Relaxed structures: IrZn2Ge

In IrZn2Ge, every Ir atom was replaced by Co, Cu or Pt. Each began in the structure of IrZn2Ge, and the atoms and the lattice relaxed within its symmetry.

IrZn2Ge (P63/mmc), relaxed in PBEsol (VASP):
{"group": "P6_3/mmc", "cell": {"a": 4.148, "c": 8.198}, "sites": [["Ge", "2b", 0, 0, 0.25], ["Ir", "2c", "1/3", "2/3", 0.25], ["Zn", "4f", "1/3", "2/3", 0.5703]]}

CoZn2Ge (P63/mmc), relaxed in PBEsol (VASP):
{"group": "P6_3/mmc", "cell": {"a": 3.968, "c": 7.934}, "sites": [["Co", "2c", "1/3", "2/3", 0.25], ["Ge", "2b", 0, 0, 0.25], ["Zn", "4f", "1/3", "2/3", 0.571]]}

CuZn2Ge (P63/mmc), unstable to distortion according to a learned potential, relaxed in PBEsol (VASP):
{"group": "P6_3/mmc", "cell": {"a": 4.199, "c": 7.811}, "sites": [["Cu", "2c", "1/3", "2/3", 0.25], ["Ge", "2b", 0, 0, 0.25], ["Zn", "4f", "1/3", "2/3", 0.572]]}

PtZn2Ge (P63/mmc), relaxed in PBEsol (VASP):
{"group": "P6_3/mmc", "cell": {"a": 4.285, "c": 7.904}, "sites": [["Ge", "2b", 0, 0, 0.25], ["Pt", "2c", "1/3", "2/3", 0.25], ["Zn", "4f", "1/3", "2/3", 0.5778]]}

CuZn2Ge (P63/mmc), held on the lattice of IrZn2Ge, relaxed in r2SCAN (VASP):
{"group": "P6_3/mmc", "cell": {"a": 4.159, "c": 8.258}, "sites": [["Cu", "2c", "1/3", "2/3", 0.25], ["Ge", "2b", 0, 0, 0.25], ["Zn", "4f", "1/3", "2/3", 0.5702]]}

CuZn2Ge (P63/mmc), held on the lattice of IrZn2Ge, relaxed in PBEsol (VASP):
{"group": "P6_3/mmc", "cell": {"a": 4.148, "c": 8.198}, "sites": [["Cu", "2c", "1/3", "2/3", 0.25], ["Ge", "2b", 0, 0, 0.25], ["Zn", "4f", "1/3", "2/3", 0.5692]]}
